Computed properties of HfSnP2Cl2 (Pm)

This crystal was derived from HfSnP2Br2 (Pm; itself made from SnS2 by substitution) by replacing Br by Cl.

Method
PBE+D3(BJ): plane-wave DFT (VASP), gave the structure

Computing times, on virtual CPUs of a shared server
Method | k-points | One run
PBE+D3(BJ) (VASP) | 7×10×6 | 3.7 min on 2 CPUs
One run is the wall time to compute the 6-atom cell from scratch, at fixed geometry with those k-points, plus any analysis of its bands, orbitals and charges, which differs between methods.

The cell's proportions changed by 28% as it relaxed. A machine-learned potential finds that this structure, once disturbed, distorts and gains at least 77 meV per atom. The density of states is a broadened average over interpolated bands, and can be 20% or more from the value at the Fermi level itself. The formation energy's elemental references include orthorhombic P.

Structure
The crystal is monoclinic (Pm). Its primitive cell in JSON:
{"lattice_angstrom": [[5.1898, 0.0, -0.2192], [0.0, 3.3274, 0.0], [-0.3247, 0.0, 7.6006]], "species": ["P", "P", "Cl", "Cl", "Sn", "Hf"], "fractional": [[0.6807, 0.5, 0.2013], [0.381, 0.0, 0.2413], [0.6971, 0.0, 0.7321], [0.2206, 0.5, 0.8649], [0.0652, 0.5, 0.4472], [0.9555, 0.0, 0.0132]]}

Properties
Property | PBE+D3(BJ)
Formation energy (eV/atom) | −0.757
Volume per atom (Å³) | 21.84
Density of states at E_F (states/eV per atom) | 0.42

It has no band gap in PBE+D3(BJ).